CsRbAsBr5 (Imm2)

This crystal was derived from Cs2AsBr5 (I4mm) by replacing 50% of the Cs by Rb in an ordered pattern.

Method
r2SCAN: meta-GGA DFT (our DFT code), gave the structure
HSE06: hybrid DFT (our DFT code), at the r2SCAN geometry
PBEsol: plane-wave DFT (VASP), relaxed for itself

Computing times, on virtual CPUs of a shared AMD EPYC server
Method | k-points | One run
r2SCAN (our DFT code) | 4×4×4 | 67 s on 1 CPU
PBEsol (VASP) | 4×4×4 | not given
SCAN+rVV10 (VASP) | 4×4×4 | not given
r2SCAN+D3(BJ) (our DFT code) | 4×4×4 | 35 s on 1 CPU
M06-SX (VASP) | 3×3×3 | not given
HSE06 (our DFT code) | 3×3×3 | 68 s on 1 CPU
One run is the wall time to compute the 8-atom cell from scratch, at fixed geometry with those k-points, plus any analysis of its bands, orbitals and charges, which differs between methods.

The formation energy's elemental references include the Br2 molecule.

Properties
Property | r2SCAN | HSE06 | PBEsol
Band gap (eV) | 2.86 | 3.40 | 2.48
Formation energy (eV/atom) | −1.400 | n/a | −1.281
Volume per atom (Å³) | 38.70 | n/a | 37.05
Bulk modulus (GPa) | n/a | n/a | 11
Harmonic-mean hole mass (m_e) | 2.00 | n/a | 1.90
Mean electronic permittivity | 3.22 | n/a | 3.57

In r2SCAN the gap is indirect; the valence edge is mainly Br p; the conduction edge is mainly As p and Br p. BLYP in our DFT code disagrees on the harmonic-mean hole mass, giving 3.24 m_e.

Stability
At 0 K, r2SCAN finds a vibration that is very soft or unstable.

Structure
data_CsRbAsBr5
_symmetry_space_group_name_H-M 'Imm2'
_symmetry_Int_Tables_number 44
_cell_length_a 7.974
_cell_length_b 8.026
_cell_length_c 9.673
_cell_angle_alpha 90
_cell_angle_beta 90
_cell_angle_gamma 90
loop_
_atom_site_label
_atom_site_fract_x
_atom_site_fract_y
_atom_site_fract_z
As1 0 0 0.2342
Br1 0 0 0.99
Br2 0.2358 0.2348 0.2497
Rb1 0 0.5 0.4988
Cs1 0 0.5 0.0002

As has 5 Br at 2.36 to 2.67 Å.